Relaxed structures: PtNi3Si4

A uniaxial stress strained PtNi3Si4 along [100]. Positive strain is tensile. Indices refer to the conventional cell of the ordered crystal (Pmc21). The atoms and the rest of the lattice relaxed, so that the only stress is the imposed one.

PtNi3Si4 (Pmc21), -2% uniaxial strain along [100], relaxed in PBE (VASP):
{"group": "Pmc2_1", "cell": {"a": 3.322, "b": 11.594, "c": 5.369}, "sites": [["Ni", "2a", 0, 0.2303, 0.0052], ["Ni", "2a", 0, 0.2874, 0.5076], ["Ni", "2b", 0.5, 0.4683, 0.4926], ["Pt", "2b", 0.5, 0.0347, 0.0012], ["Si", "2a", 0, 0.102, 0.6748], ["Si", "2a", 0, 0.419, 0.1802], ["Si", "2b", 0.5, 0.1822, 0.3163], ["Si", "2b", 0.5, 0.3429, 0.822]]}

PtNi3Si4 (Pmc21), -1% uniaxial strain along [100], relaxed in PBE (VASP):
{"group": "Pmc2_1", "cell": {"a": 3.356, "b": 11.546, "c": 5.35}, "sites": [["Ni", "2a", 0, 0.2303, 0.0055], ["Ni", "2a", 0, 0.2874, 0.5075], ["Ni", "2b", 0.5, 0.4682, 0.4923], ["Pt", "2b", 0.5, 0.0348, 0.0013], ["Si", "2a", 0, 0.1012, 0.6747], ["Si", "2a", 0, 0.4199, 0.1799], ["Si", "2b", 0.5, 0.1831, 0.3166], ["Si", "2b", 0.5, 0.342, 0.8222]]}

PtNi3Si4 (Pmc21), +1% uniaxial strain along [100], relaxed in PBE (VASP):
{"group": "Pmc2_1", "cell": {"a": 3.423, "b": 11.455, "c": 5.312}, "sites": [["Ni", "2a", 0, 0.2305, 0.0061], ["Ni", "2a", 0, 0.2873, 0.5073], ["Ni", "2b", 0.5, 0.468, 0.4915], ["Pt", "2b", 0.5, 0.0349, 0.0015], ["Si", "2a", 0, 0.0994, 0.6747], ["Si", "2a", 0, 0.4219, 0.1793], ["Si", "2b", 0.5, 0.185, 0.3171], ["Si", "2b", 0.5, 0.3404, 0.8225]]}

PtNi3Si4 (Pmc21), +2% uniaxial strain along [100], relaxed in PBE (VASP):
{"group": "Pmc2_1", "cell": {"a": 3.457, "b": 11.407, "c": 5.291}, "sites": [["Ni", "2a", 0, 0.2307, 0.0064], ["Ni", "2a", 0, 0.2872, 0.5072], ["Ni", "2b", 0.5, 0.4678, 0.491], ["Pt", "2b", 0.5, 0.0349, 0.0016], ["Si", "2a", 0, 0.0985, 0.6747], ["Si", "2a", 0, 0.4231, 0.1791], ["Si", "2b", 0.5, 0.186, 0.3173], ["Si", "2b", 0.5, 0.3395, 0.8227]]}

PtNi3Si4 (Pmc21), +2% uniaxial strain along [100], other dimensions held, relaxed in PBE (VASP):
{"group": "Pmc2_1", "cell": {"a": 3.457, "b": 11.501, "c": 5.332}, "sites": [["Ni", "2a", 0, 0.2307, 0.0052], ["Ni", "2a", 0, 0.2865, 0.5063], ["Ni", "2b", 0.5, 0.4683, 0.4922], ["Pt", "2b", 0.5, 0.0347, 0.0024], ["Si", "2a", 0, 0.0986, 0.6758], ["Si", "2a", 0, 0.4221, 0.18], ["Si", "2b", 0.5, 0.1851, 0.3163], ["Si", "2b", 0.5, 0.3401, 0.8219]]}
